Relaxed structures: FeSi2

In FeSi2, one Fe atom in 8 was replaced by Zr, Ta or Re. All runs used one cell of 24 atoms, in which the atoms and the lattice relaxed.

Zr substituting for Fe in FeSi2 (P4/mmm), 1 in 8, spin-polarized, relaxed in PBEsol (our DFT code):
{"group": "I4/mmm", "cell": {"a": 7.765, "c": 10.374}, "sites": [["Fe", "2b", 0, 0, 0.5], ["Fe", "4c", 0, 0.5, 0], ["Fe", "8h", 0.245, 0.245, 0.5], ["Si", "16n", 0, 0.2486, 0.3684], ["Si", "16n", 0, 0.2716, 0.1438], ["Zr", "2a", 0, 0, 0]]}

Zr substituting for Fe in FeSi2 (P4/mmm), 1 in 8, spin-polarized, relaxed in BEEF-vdW (VASP) (doubtful):
{"group": "I4/mmm", "cell": {"a": 7.864, "c": 10.418}, "sites": [["Fe", "2b", 0, 0, 0.5], ["Fe", "4c", 0, 0.5, 0], ["Fe", "8h", 0.2455, 0.2455, 0.5], ["Si", "16n", 0, 0.2502, 0.3676], ["Si", "16n", 0, 0.2724, 0.1438], ["Zr", "2a", 0, 0, 0]]}

Zr substituting for Fe in FeSi2 (P4/mmm), 1 in 8, spin-polarized, relaxed in r2SCAN (our DFT code) (doubtful):
{"group": "I4/mmm", "cell": {"a": 7.885, "c": 10.311}, "sites": [["Fe", "2b", 0, 0, 0.5], ["Fe", "4c", 0, 0.5, 0], ["Fe", "8h", 0.2454, 0.2454, 0.5], ["Si", "16n", 0, 0.2523, 0.3686], ["Si", "16n", 0, 0.2745, 0.1416], ["Zr", "2a", 0, 0, 0]]}

Ta substituting for Fe in FeSi2 (P4/mmm), 1 in 8, relaxed in PBEsol (our DFT code):
{"group": "I4/mmm", "cell": {"a": 7.763, "c": 10.253}, "sites": [["Fe", "2b", 0, 0, 0.5], ["Fe", "4c", 0, 0.5, 0], ["Fe", "8h", 0.2423, 0.2423, 0.5], ["Si", "16n", 0, 0.2485, 0.3667], ["Si", "16n", 0, 0.2645, 0.1388], ["Ta", "2a", 0, 0, 0]]}

Ta substituting for Fe in FeSi2 (P4/mmm), 1 in 8, relaxed in BEEF-vdW (VASP):
{"group": "I4/mmm", "cell": {"a": 7.833, "c": 10.321}, "sites": [["Fe", "2b", 0, 0, 0.5], ["Fe", "4c", 0, 0.5, 0], ["Fe", "8h", 0.2422, 0.2422, 0.5], ["Si", "16n", 0, 0.2488, 0.3658], ["Si", "16n", 0, 0.2644, 0.1395], ["Ta", "2a", 0, 0, 0]]}

Ta substituting for Fe in FeSi2 (P4/mmm), 1 in 8, relaxed in r2SCAN (our DFT code):
{"group": "I4/mmm", "cell": {"a": 7.784, "c": 10.25}, "sites": [["Fe", "2b", 0, 0, 0.5], ["Fe", "4c", 0, 0.5, 0], ["Fe", "8h", 0.2418, 0.2418, 0.5], ["Si", "16n", 0, 0.2485, 0.3668], ["Si", "16n", 0, 0.264, 0.1382], ["Ta", "2a", 0, 0, 0]]}

Ta substituting for Fe in FeSi2 (P4/mmm), 1 in 8, relaxed in HSE06 (our DFT code):
{"group": "I4/mmm", "cell": {"a": 7.742, "c": 10.219}, "sites": [["Fe", "2b", 0, 0, 0.5], ["Fe", "4c", 0, 0.5, 0], ["Fe", "8h", 0.2411, 0.2411, 0.5], ["Si", "16n", 0, 0.2482, 0.3673], ["Si", "16n", 0, 0.2632, 0.1383], ["Ta", "2a", 0, 0, 0]]}

Re substituting for Fe in FeSi2 (P4/mmm), 1 in 8, relaxed in PBEsol (our DFT code):
{"group": "I4/mmm", "cell": {"a": 7.677, "c": 10.244}, "sites": [["Fe", "2b", 0, 0, 0.5], ["Fe", "4c", 0, 0.5, 0], ["Fe", "8h", 0.2453, 0.2453, 0.5], ["Re", "2a", 0, 0, 0], ["Si", "16n", 0, 0.2485, 0.3654], ["Si", "16n", 0, 0.2595, 0.1378]]}

Re substituting for Fe in FeSi2 (P4/mmm), 1 in 8, relaxed in BEEF-vdW (VASP):
{"group": "I4/mmm", "cell": {"a": 7.743, "c": 10.308}, "sites": [["Fe", "2b", 0, 0, 0.5], ["Fe", "4c", 0, 0.5, 0], ["Fe", "8h", 0.2452, 0.2452, 0.5], ["Re", "2a", 0, 0, 0], ["Si", "16n", 0, 0.2487, 0.3644], ["Si", "16n", 0, 0.2594, 0.1384]]}

Re substituting for Fe in FeSi2 (P4/mmm), 1 in 8, relaxed in r2SCAN (our DFT code):
{"group": "I4/mmm", "cell": {"a": 7.691, "c": 10.243}, "sites": [["Fe", "2b", 0, 0, 0.5], ["Fe", "4c", 0, 0.5, 0], ["Fe", "8h", 0.245, 0.245, 0.5], ["Re", "2a", 0, 0, 0], ["Si", "16n", 0, 0.2486, 0.3655], ["Si", "16n", 0, 0.2594, 0.1373]]}

Re substituting for Fe in FeSi2 (P4/mmm), 1 in 8, relaxed in HSE06 (our DFT code):
{"group": "I4/mmm", "cell": {"a": 7.631, "c": 10.247}, "sites": [["Fe", "2b", 0, 0, 0.5], ["Fe", "4c", 0, 0.5, 0], ["Fe", "8h", 0.2445, 0.2445, 0.5], ["Re", "2a", 0, 0, 0], ["Si", "16n", 0, 0.2484, 0.3657], ["Si", "16n", 0, 0.2588, 0.1376]]}
